Relaxed structures: CdIn2Se4

In CdIn2Se4, every Se atom was replaced by S or Te. Each began in the structure of CdIn2Se4, and the atoms and the lattice relaxed within its symmetry.

CdIn2Se4 (I-42m), relaxed in r2SCAN (our DFT code):
{"group": "I-42m", "cell": {"a": 5.828, "c": 12.021}, "sites": [["Cd", "2a", 0, 0, 0], ["In", "4d", 0, 0.5, 0.25], ["Se", "8i", 0.226, 0.226, 0.6175]]}

CdIn2Se4 (I-42m), relaxed in r2SCAN+SOC (our DFT code):
{"group": "I-42m", "cell": {"a": 5.827, "c": 12.018}, "sites": [["Cd", "2a", 0, 0, 0], ["In", "4d", 0, 0.5, 0.25], ["Se", "8i", 0.2261, 0.2261, 0.6175]]}

CdIn2S4 (I-42m), relaxed in r2SCAN (our DFT code):
{"group": "I-42m", "cell": {"a": 5.587, "c": 11.649}, "sites": [["Cd", "2a", 0, 0, 0], ["In", "4d", 0, 0.5, 0.25], ["S", "8i", 0.2319, 0.2319, 0.6215]]}

CdIn2S4 (I-42m), relaxed in PBEsol (our DFT code):
{"group": "I-42m", "cell": {"a": 5.536, "c": 11.424}, "sites": [["Cd", "2a", 0, 0, 0], ["In", "4d", 0, 0.5, 0.25], ["S", "8i", 0.2269, 0.2269, 0.618]]}

CdIn2S4 (I-42m), relaxed in TM (VASP):
{"group": "I-42m", "cell": {"a": 5.537, "c": 11.413}, "sites": [["Cd", "2a", 0, 0, 0], ["In", "4d", 0, 0.5, 0.25], ["S", "8i", 0.2239, 0.2239, 0.6177]]}

CdIn2S4 (I-42m), relaxed in r2SCAN+SOC (our DFT code):
{"group": "I-42m", "cell": {"a": 5.585, "c": 11.646}, "sites": [["Cd", "2a", 0, 0, 0], ["In", "4d", 0, 0.5, 0.25], ["S", "8i", 0.2319, 0.2319, 0.6215]]}

CdIn2Te4 (I-42m), relaxed in r2SCAN (our DFT code):
{"group": "I-42m", "cell": {"a": 6.283, "c": 12.824}, "sites": [["Cd", "2a", 0, 0, 0], ["In", "4d", 0, 0.5, 0.25], ["Te", "8i", 0.2259, 0.2259, 0.6152]]}

CdIn2Te4 (I-42m), relaxed in PBEsol (our DFT code):
{"group": "I-42m", "cell": {"a": 6.202, "c": 12.497}, "sites": [["Cd", "2a", 0, 0, 0], ["In", "4d", 0, 0.5, 0.25], ["Te", "8i", 0.2195, 0.2195, 0.6108]]}

CdIn2Te4 (I-42m), relaxed in TM (VASP):
{"group": "I-42m", "cell": {"a": 6.211, "c": 12.582}, "sites": [["Cd", "2a", 0, 0, 0], ["In", "4d", 0, 0.5, 0.25], ["Te", "8i", 0.2208, 0.2208, 0.6122]]}

CdIn2Te4 (I-42m), relaxed in r2SCAN+SOC (our DFT code):
{"group": "I-42m", "cell": {"a": 6.285, "c": 12.828}, "sites": [["Cd", "2a", 0, 0, 0], ["In", "4d", 0, 0.5, 0.25], ["Te", "8i", 0.226, 0.226, 0.6152]]}

CdIn2S4 (I-42m), held on the lattice of CdIn2Se4, relaxed in r2SCAN (our DFT code):
{"group": "I-42m", "cell": {"a": 5.828, "c": 12.021}, "sites": [["Cd", "2a", 0, 0, 0], ["In", "4d", 0, 0.5, 0.25], ["S", "8i", 0.2483, 0.2483, 0.629]]}

CdIn2S4 (I-42m), held on the lattice of CdIn2Se4, relaxed in PBEsol (our DFT code):
{"group": "I-42m", "cell": {"a": 5.77, "c": 11.759}, "sites": [["Cd", "2a", 0, 0, 0], ["In", "4d", 0, 0.5, 0.25], ["S", "8i", 0.2434, 0.2434, 0.6254]]}

CdIn2S4 (I-42m), held on the lattice of CdIn2Se4, relaxed in r2SCAN+SOC (our DFT code):
{"group": "I-42m", "cell": {"a": 5.827, "c": 12.018}, "sites": [["Cd", "2a", 0, 0, 0], ["In", "4d", 0, 0.5, 0.25], ["S", "8i", 0.2483, 0.2483, 0.629]]}
